Relaxed structures: Ba2ZrTiO6

Biaxial strain was applied to Ba2ZrTiO6 in the (001) plane. Positive strain is tensile. Indices refer to the conventional cell of the ordered crystal (Amm2). On the cubic axes of the simpler crystal in which Ti and Zr aren't told apart, (001) is of the type {110}. The atoms and the rest of the lattice relaxed, so that the only stress is the imposed one.

Ba2ZrTiO6 (Amm2), +1% biaxial strain in the (001) plane, relaxed in PBEsol (VASP):
{"group": "Amm2", "cell": {"a": 8.168, "b": 5.909, "c": 5.848}, "sites": [["Ba", "4c", 0.2418, 0, 0.0031], ["O", "4c", 0.2389, 0, 0.4836], ["O", "4d", 0, 0.2384, 0.7307], ["O", "4e", 0.5, 0.2497, 0.7428], ["Ti", "2a", 0, 0, 0.5266], ["Zr", "2b", 0.5, 0, 0.4953]]}

Ba2ZrTiO6 (Amm2), +2% biaxial strain in the (001) plane, relaxed in PBEsol (VASP):
{"group": "Amm2", "cell": {"a": 8.249, "b": 5.967, "c": 5.812}, "sites": [["Ba", "4c", 0.2417, 0, 0.0026], ["O", "4c", 0.239, 0, 0.4846], ["O", "4d", 0, 0.2372, 0.7301], ["O", "4e", 0.5, 0.2498, 0.743], ["Ti", "2a", 0, 0, 0.5264], ["Zr", "2b", 0.5, 0, 0.4954]]}

Ba2ZrTiO6 (Amm2), +3% biaxial strain in the (001) plane, relaxed in PBEsol (VASP):
{"group": "Amm2", "cell": {"a": 8.33, "b": 6.026, "c": 5.778}, "sites": [["Ba", "4c", 0.2416, 0, 0.0022], ["O", "4c", 0.2392, 0, 0.4854], ["O", "4d", 0, 0.2359, 0.7295], ["O", "4e", 0.5, 0.2498, 0.7431], ["Ti", "2a", 0, 0, 0.5265], ["Zr", "2b", 0.5, 0, 0.4954]]}

Ba2ZrTiO6 (Amm2), +3% biaxial strain in the (001) plane, other dimensions held, relaxed in PBEsol (VASP):
{"group": "Amm2", "cell": {"a": 8.33, "b": 6.026, "c": 5.886}, "sites": [["Ba", "4c", 0.242, 0, 0.0047], ["O", "4c", 0.2393, 0, 0.484], ["O", "4d", 0, 0.2349, 0.7276], ["O", "4e", 0.5, 0.25, 0.242], ["Ti", "2a", 0, 0, 0.5295], ["Zr", "2b", 0.5, 0, 0.4959]]}
